Relaxed structures: PdCu2Sn2

In PdCu2Sn2, every Pd atom was replaced by Ag or Pt. Each began in the structure of PdCu2Sn2, and the atoms and the lattice relaxed within its symmetry.

PdCu2Sn2 (P-6m2), relaxed in rVV10 (VASP):
{"group": "P-6m2", "cell": {"a": 4.539, "c": 5.379}, "sites": [["Cu", "2i", "2/3", "1/3", 0.2384], ["Pd", "1b", 0, 0, 0.5], ["Sn", "1a", 0, 0, 0], ["Sn", "1d", "1/3", "2/3", 0.5]]}

PdCu2Sn2 (P-6m2), relaxed in MS0 (VASP):
{"group": "P-6m2", "cell": {"a": 4.397, "c": 5.226}, "sites": [["Cu", "2i", "2/3", "1/3", 0.2384], ["Pd", "1b", 0, 0, 0.5], ["Sn", "1a", 0, 0, 0], ["Sn", "1d", "1/3", "2/3", 0.5]]}

AgCu2Sn2 (P-6m2), unstable to distortion according to a learned potential, relaxed in PBEsol (our DFT code):
{"group": "P-6m2", "cell": {"a": 4.499, "c": 5.414}, "sites": [["Ag", "1b", 0, 0, 0.5], ["Cu", "2i", "2/3", "1/3", 0.237], ["Sn", "1a", 0, 0, 0], ["Sn", "1d", "1/3", "2/3", 0.5]]}

AgCu2Sn2 (P-6m2), unstable to distortion according to a learned potential, relaxed in rVV10 (VASP):
{"group": "P-6m2", "cell": {"a": 4.627, "c": 5.6}, "sites": [["Ag", "1b", 0, 0, 0.5], ["Cu", "2i", "2/3", "1/3", 0.231], ["Sn", "1a", 0, 0, 0], ["Sn", "1d", "1/3", "2/3", 0.5]]}

AgCu2Sn2 (P-6m2), unstable to distortion according to a learned potential, relaxed in MS0 (VASP):
{"group": "P-6m2", "cell": {"a": 4.484, "c": 5.405}, "sites": [["Ag", "1b", 0, 0, 0.5], ["Cu", "2i", "2/3", "1/3", 0.2346], ["Sn", "1a", 0, 0, 0], ["Sn", "1d", "1/3", "2/3", 0.5]]}

PtCu2Sn2 (P-6m2), relaxed in PBEsol (our DFT code):
{"group": "P-6m2", "cell": {"a": 4.444, "c": 5.27}, "sites": [["Cu", "2i", "2/3", "1/3", 0.238], ["Pt", "1b", 0, 0, 0.5], ["Sn", "1a", 0, 0, 0], ["Sn", "1d", "1/3", "2/3", 0.5]]}

PtCu2Sn2 (P-6m2), relaxed in rVV10 (VASP):
{"group": "P-6m2", "cell": {"a": 4.563, "c": 5.423}, "sites": [["Cu", "2i", "2/3", "1/3", 0.2338], ["Pt", "1b", 0, 0, 0.5], ["Sn", "1a", 0, 0, 0], ["Sn", "1d", "1/3", "2/3", 0.5]]}

PtCu2Sn2 (P-6m2), relaxed in MS0 (VASP):
{"group": "P-6m2", "cell": {"a": 4.421, "c": 5.246}, "sites": [["Cu", "2i", "2/3", "1/3", 0.2372], ["Pt", "1b", 0, 0, 0.5], ["Sn", "1a", 0, 0, 0], ["Sn", "1d", "1/3", "2/3", 0.5]]}

AgCu2Sn2 (P-6m2), held on the lattice of PdCu2Sn2, relaxed in r2SCAN (our DFT code):
{"group": "P-6m2", "cell": {"a": 4.436, "c": 5.276}, "sites": [["Ag", "1b", 0, 0, 0.5], ["Cu", "2i", "2/3", "1/3", 0.2376], ["Sn", "1a", 0, 0, 0], ["Sn", "1d", "1/3", "2/3", 0.5]]}

AgCu2Sn2 (P-6m2), held on the lattice of PdCu2Sn2, relaxed in PBEsol (our DFT code):
{"group": "P-6m2", "cell": {"a": 4.416, "c": 5.237}, "sites": [["Ag", "1b", 0, 0, 0.5], ["Cu", "2i", "2/3", "1/3", 0.2394], ["Sn", "1a", 0, 0, 0], ["Sn", "1d", "1/3", "2/3", 0.5]]}

AgCu2Sn2 (P-6m2), held on the lattice of PdCu2Sn2, relaxed in rVV10 (VASP):
{"group": "P-6m2", "cell": {"a": 4.539, "c": 5.378}, "sites": [["Ag", "1b", 0, 0, 0.5], ["Cu", "2i", "2/3", "1/3", 0.2363], ["Sn", "1a", 0, 0, 0], ["Sn", "1d", "1/3", "2/3", 0.5]]}

AgCu2Sn2 (P-6m2), held on the lattice of PdCu2Sn2, relaxed in MS0 (VASP):
{"group": "P-6m2", "cell": {"a": 4.398, "c": 5.226}, "sites": [["Ag", "1b", 0, 0, 0.5], ["Cu", "2i", "2/3", "1/3", 0.238], ["Sn", "1a", 0, 0, 0], ["Sn", "1d", "1/3", "2/3", 0.5]]}
